Tetragonal Li2InGaS4 from first principles

Li2InGaS4 was built from Cu2InGaS4 (I-42m) by replacing Cu by Li.

The geometry is from r2SCAN (VASP, 520 eV cutoff) under symmetry constraints. Single-point runs followed with the hybrid HSE06 (VASP). Values from PBEsol (GPAW) follow a separate relaxation.

Computing times, on virtual CPUs of a shared Intel Xeon server
Method | k-points | One run
r2SCAN (VASP) | 6×6×6 | not given
PBEsol (GPAW) | 6×6×6 | 2 min on 2 CPUs
SCAN (GPAW) | 6×6×6 | 5.5 min on 2 CPUs
LMBJ (VASP) | 6×6×6 | not given
HSE06 (VASP) | 3×3×3 | not given
PBE0 (VASP) | 3×3×3 | not given
One run is the wall time to compute the 8-atom cell from scratch, at fixed geometry with those k-points, plus any analysis of its bands, orbitals and charges, which differs between methods.

The formation energy's elemental references include the S8 molecule. Optical values are for the mean permittivity over polarisations, from direct transitions, broadened by 0.1 eV or more, and lack excitons, local fields and phonons. They have a k-mesh of their own (10×10×10), which can leave them a few per cent off. For HSE06 they come from the transitions of r2SCAN, all moved by the difference between the direct gaps, which can jump by a few tenths of an eV where that gap changes its k-point or its bands. The onset of absorption is not the band gap. In tests on known crystals, it was typically 23% too low in PBEsol and 8% too low in r2SCAN, but 9% too high with the hybrid HSE06. In tests on transparent crystals, the index at 589 nm was typically 11% too high in PBEsol and 6% too high in r2SCAN, and 3 or 4% off with the hybrid HSE06.

The crystal is tetragonal (I-42m). Its primitive cell in POSCAR format:
Li2InGaS4
1.0
-2.7156 2.7156 5.7237
2.7156 -2.7156 5.7237
2.7156 2.7156 -5.7237
S Li Ga In
4 2 1 1
Direct
0.1421 0.611 0
0.389 0.389 0.5311
0.611 0.1421 0
0.8579 0.8579 0.4689
0.25 0.75 0.5
0.75 0.25 0.5
0.5 0.5 0
0 0 0

Li has 4 S at 2.41 Å; In has 4 S at 2.48 Å; Ga has 4 S at 2.29 Å.

Band gap (eV): r2SCAN gives 2.56, HSE06 gives 3.19, PBEsol gives 1.98
Formation energy (eV/atom): r2SCAN gives −1.170, PBEsol gives −0.986
Volume per atom (Å³): r2SCAN gives 21.10, PBEsol gives 21.10
Onset of strong absorption (10 per μm), in eV: r2SCAN gives 3.74, HSE06 gives 4.27, PBEsol gives 3.21
Reflectance at 589 nm (%): r2SCAN gives 16.5, HSE06 gives 14.7, PBEsol gives 20.2
Refractive index at 589 nm: r2SCAN gives 2.37, HSE06 gives 2.25, PBEsol gives 2.63

In r2SCAN the gap is direct; the valence edge is mainly S p; the conduction edge is mainly In s, S s and S p.

At 0 K, PBEsol finds no imaginary vibration at the zone centre.